Relaxed structures: Hg2ZnSe3

In Hg2ZnSe3, every Se atom was replaced by S or Te. Each began in the structure of Hg2ZnSe3, and the atoms and the lattice relaxed within its symmetry.

Hg2ZnS3 (C2), relaxed in PBE+D3(BJ) (VASP):
{"group": "C2", "cell": {"a": 6.519, "b": 4.304, "c": 9.376, "beta": 94.56}, "sites": [["Hg", "4c", 0.1412, 0.1561, 0.1771], ["S", "2a", 0, 0.517, 0], ["S", "4c", 0.2454, 0.2877, 0.642], ["Zn", "2b", 0, 0.5955, 0.5]]}

Hg2ZnTe3 (C2), relaxed in PBE+D3(BJ) (VASP):
{"group": "C2", "cell": {"a": 7.442, "b": 4.591, "c": 10.138, "beta": 92.62}, "sites": [["Hg", "4c", 0.1718, 0.1796, 0.1718], ["Te", "2a", 0, 0.5637, 0], ["Te", "4c", 0.2374, 0.2499, 0.6494], ["Zn", "2b", 0, 0.5773, 0.5]]}

Hg2ZnS3 (C2), held on the lattice of Hg2ZnSe3, relaxed in PBE+D3(BJ) (VASP):
{"group": "C2", "cell": {"a": 6.887, "b": 4.395, "c": 9.652, "beta": 93.51}, "sites": [["Hg", "4c", 0.135, 0.1392, 0.1775], ["S", "2a", 0, 0.474, 0], ["S", "4c", 0.2481, 0.3141, 0.6363], ["Zn", "2b", 0, 0.6194, 0.5]]}
